Relaxed structures: GeO2

One point defect at a time was put into GeO2: O vacancy (site 2 of 3); Cu interstitial. The perfect cell has 36 atoms. Its lattice was held, and the atoms relaxed.

GeO2 (Ima2), relaxed in r2SCAN (our DFT code):
{"group": "Ima2", "cell": {"a": 10.896, "b": 8.323, "c": 5.085}, "sites": [["Ge", "8c", 0.1051, 0.1389, 0.0005], ["O", "4a", 0, 0, 0.1141], ["O", "4b", 0.25, 0.0582, 0.066], ["O", "8c", 0.0854, 0.1785, 0.6664]]}

GeO2 (Ima2), relaxed in r2SCAN+rVV10 (our DFT code):
{"group": "Ima2", "cell": {"a": 10.953, "b": 8.163, "c": 5.016}, "sites": [["Ge", "8c", 0.1073, 0.1365, 0.0007], ["O", "4a", 0, 0, 0.1197], ["O", "4b", 0.25, 0.0514, 0.0721], ["O", "8c", 0.0901, 0.174, 0.6604]]}

GeO2 (Ima2), relaxed in LDA (CP2K):
{"group": "Ima2", "cell": {"a": 10.742, "b": 8.174, "c": 4.971}, "sites": [["Ge", "8c", 0.1054, 0.1382, 0.0003], ["O", "4a", 0, 0, 0.1196], ["O", "4b", 0.25, 0.0562, 0.0705], ["O", "8c", 0.0863, 0.1757, 0.6617]]}

A neutral O vacancy (site 2 of 3) in GeO2 (Ima2), 36-atom cell, relaxed in r2SCAN (our DFT code):
35
Lattice="0 -8.323 0 5.448 4.1615 7.6279 -5.448 4.1615 7.6279" pbc="T T T"
O 0.226 -0.088 0.5
Ge -1.138 -2.971 2.543
Ge 1.165 -5.351 2.556
O -0.036 -4.208 3.032
O -0.816 -1.483 3.41
O 0.937 1.465 3.423
Ge -1.142 -1.145 5.094
Ge 1.15 1.155 5.129
O -2.724 -0.432 5.318
O 2.724 0.464 5.451
O -0.011 0.011 5.714
O -1.023 -2.675 5.936
O 0.969 2.701 5.93
Ge -4.02 -3.075 7.603
Ge -1.428 -3.075 7.603
Ge 1.129 3.092 7.625
Ge 4.318 3.092 7.625
O 2.724 3.804 7.936
O -0.226 4.074 8.128
O -4.371 -1.586 8.489
O -1.077 -1.586 8.489
O 1.001 1.562 8.474
O 4.447 1.562 8.474
Ge -1.165 -1.19 10.184
Ge 1.138 1.191 10.171
O -2.724 -0.493 10.578
O 2.724 0.579 10.575
O 0.036 -0.047 10.66
O 0.816 2.679 11.038
O -0.937 5.627 11.051
Ge 1.142 3.017 12.722
Ge -1.15 5.316 12.757
O 0.011 4.173 13.342
O 1.023 1.487 13.564
O -0.969 6.863 13.558

A neutral O vacancy (site 2 of 3) in GeO2 (Ima2), 36-atom cell, relaxed in PBEsol (our DFT code):
35
Lattice="0 -8.308 0 5.4581 4.154 7.6242 -5.4581 4.154 7.6242" pbc="T T T"
O 0.237 -0.103 0.523
Ge -1.145 -2.969 2.541
Ge 1.171 -5.335 2.553
O -0.037 -4.201 3.069
O -0.829 -1.456 3.389
O 0.952 1.443 3.402
Ge -1.149 -1.14 5.089
Ge 1.16 1.15 5.124
O -2.729 -0.405 5.339
O 2.729 0.431 5.464
O -0.013 0.014 5.732
O -1.02 -2.69 5.915
O 0.98 2.717 5.909
Ge -4.03 -3.067 7.598
Ge -1.428 -3.067 7.598
Ge 1.135 3.084 7.621
Ge 4.323 3.084 7.621
O 2.729 3.818 7.951
O -0.237 4.051 8.148
O -4.39 -1.558 8.468
O -1.068 -1.558 8.468
O 1.006 1.532 8.452
O 4.452 1.532 8.452
Ge -1.171 -1.181 10.177
Ge 1.145 1.185 10.165
O -2.729 -0.458 10.576
O 2.729 0.546 10.583
O 0.037 -0.047 10.693
O 0.829 2.698 11.013
O -0.952 5.597 11.026
Ge 1.149 3.014 12.713
Ge -1.16 5.304 12.748
O 0.013 4.168 13.356
O 1.02 1.464 13.539
O -0.98 6.871 13.534

A neutral O vacancy (site 2 of 3) in GeO2 (Ima2), 36-atom cell, relaxed in r2SCAN+rVV10 (our DFT code):
35
Lattice="0 -8.1627 0 5.4767 4.0813 7.5238 -5.4767 4.0813 7.5238" pbc="T T T"
O 0.222 -0.095 0.524
Ge 1.191 -5.228 2.519
Ge -1.168 -2.935 2.508
O -0.03 -4.124 3.03
O -0.891 -1.413 3.332
O 1.002 1.4 3.347
Ge -1.171 -1.106 5.03
Ge 1.18 1.115 5.062
O -2.738 -0.379 5.306
O 2.738 0.404 5.415
O -0.012 0.014 5.661
O -1.058 -2.663 5.823
O 1.019 2.687 5.82
Ge -4.031 -3.037 7.501
Ge -1.446 -3.037 7.501
Ge 1.155 3.048 7.524
Ge 4.321 3.048 7.524
O 2.738 3.775 7.861
O -0.222 3.986 8.048
O -4.37 -1.518 8.341
O -1.107 -1.518 8.341
O 1.048 1.492 8.329
O 4.429 1.492 8.329
Ge -1.191 -1.147 10.043
Ge 1.168 1.146 10.032
O -2.738 -0.427 10.441
O 2.738 0.499 10.446
O 0.03 -0.043 10.554
O 0.891 2.668 10.856
O -1.002 5.481 10.871
Ge 1.171 2.976 12.554
Ge -1.18 5.197 12.586
O 0.012 4.095 13.185
O 1.058 1.418 13.347
O -1.019 6.768 13.344

A neutral O vacancy (site 2 of 3) in GeO2 (Ima2), 36-atom cell, relaxed in LDA (CP2K):
35
Lattice="0 -8.1744 0 5.3712 4.0872 7.457 -5.3712 4.0872 7.457" pbc="T T T"
O 0.229 -0.096 0.517
Ge 1.155 -5.247 2.501
Ge -1.125 -2.924 2.486
O -0.04 -4.138 2.999
O -0.81 -1.431 3.306
O 0.946 1.414 3.323
Ge -1.13 -1.117 4.975
Ge 1.141 1.127 5.015
O -2.686 -0.403 5.215
O 2.686 0.434 5.361
O -0.013 0.013 5.61
O -1.02 -2.649 5.774
O 0.967 2.675 5.773
Ge -3.963 -3.022 7.431
Ge -1.408 -3.022 7.431
Ge 1.116 3.038 7.455
Ge 4.255 3.038 7.455
O 2.686 3.75 7.785
O -0.229 3.991 7.974
O -4.297 -1.528 8.278
O -1.074 -1.528 8.278
O 0.997 1.505 8.26
O 4.374 1.505 8.26
Ge 1.125 1.163 9.943
Ge -1.155 -1.16 9.958
O -2.686 -0.461 10.365
O 2.686 0.556 10.365
O 0.04 -0.051 10.456
O 0.81 2.656 10.763
O -0.946 5.502 10.78
Ge 1.13 2.97 12.432
Ge -1.141 5.214 12.472
O 0.013 4.1 13.067
O 1.02 1.438 13.231
O -0.967 6.762 13.23

A neutral Cu interstitial in GeO2 (Ima2), 36-atom cell, relaxed in r2SCAN (our DFT code):
37
Lattice="0 -8.323 0 5.448 4.1615 7.6279 -5.448 4.1615 7.6279" pbc="T T T"
O -0.06 -0.039 0.658
Ge 1.074 -5.354 2.544
Ge -1.194 -3.047 2.545
O -0.062 -4.203 3.156
O -1.002 -1.498 3.349
O 0.888 1.419 3.349
Ge -1.204 -1.182 5.054
Ge 1.086 1.103 5.055
O -2.778 -0.505 5.426
O 2.659 0.424 5.428
O -0.06 -0.038 5.666
O -1.005 -2.724 5.881
O 0.889 2.646 5.882
Ge -1.229 -3.007 7.583
Ge 1.108 2.929 7.584
Ge -4.368 -3.055 7.671
Ge 4.246 2.978 7.672
O -2.773 -3.711 8.005
O 2.652 3.633 8.009
O -0.061 4.122 8.175
O -4.568 -1.501 8.462
O -0.945 -1.515 8.471
O 0.824 1.437 8.472
O 4.448 1.422 8.462
Ge -1.218 -1.16 10.166
Ge 1.096 1.084 10.167
Cu -0.064 4.123 10.178
O -2.795 -0.514 10.525
O 2.673 0.441 10.529
O -0.06 -0.04 10.796
O 0.847 2.631 11.056
O -0.972 5.615 11.056
Ge 1.09 2.959 12.803
Ge -1.211 5.287 12.804
O -0.057 4.126 13.376
O 0.883 1.406 13.582
O -1.007 6.84 13.583

A neutral Cu interstitial in GeO2 (Ima2), 36-atom cell, relaxed in r2SCAN+rVV10 (our DFT code):
37
Lattice="0 -8.1627 0 5.4767 4.0813 7.5238 -5.4767 4.0813 7.5238" pbc="T T T"
O -0.061 -0.038 0.688
Ge 1.109 -5.221 2.508
Ge -1.229 -3.017 2.509
O -0.06 -4.119 3.146
O -1.089 -1.437 3.267
O 0.97 1.362 3.267
Ge -1.243 -1.133 4.979
Ge 1.122 1.058 4.98
O -2.795 -0.432 5.397
O 2.672 0.355 5.398
O -0.062 -0.036 5.599
O -1.072 -2.702 5.762
O 0.953 2.627 5.763
Ge -1.262 -2.966 7.47
Ge 1.141 2.89 7.472
Ge -4.367 -3.019 7.577
Ge 4.246 2.942 7.577
O -2.784 -3.694 7.93
O 2.663 3.617 7.932
O -0.061 4.043 8.062
O -0.996 -1.452 8.325
O -4.542 -1.435 8.317
O 0.875 1.374 8.326
O 4.422 1.359 8.317
Ge -1.254 -1.107 10.023
Ge 1.133 1.029 10.024
Cu -0.063 4.042 10.066
O -2.81 -0.418 10.392
O 2.69 0.345 10.394
O -0.059 -0.041 10.675
O 0.937 2.596 10.888
O -1.062 5.489 10.887
Ge 1.121 2.918 12.642
Ge -1.244 5.168 12.642
O -0.061 4.044 13.223
O 0.937 1.34 13.377
O -1.061 6.746 13.377
